Relaxed structures: Hg2Ge2SeS

In Hg2Ge2SeS, every S atom was replaced by O or Te. Each began in the structure of Hg2Ge2SeS, and the atoms and the lattice relaxed within its symmetry.

Hg2Ge2SeS (P21/m), relaxed in PBEsol (VASP):
{"group": "P2_1/m", "cell": {"a": 7.101, "b": 5.472, "c": 7.385, "beta": 98.96}, "sites": [["Ge", "2e", 0.3803, 0.25, 0.3641], ["Ge", "2e", 0.386, 0.25, 0.8551], ["Hg", "2e", 0.0393, 0.25, 0.579], ["Hg", "2e", 0.0519, 0.25, 0.0611], ["S", "2e", 0.3839, 0.75, 0.3595], ["Se", "2e", 0.3638, 0.75, 0.8467]]}
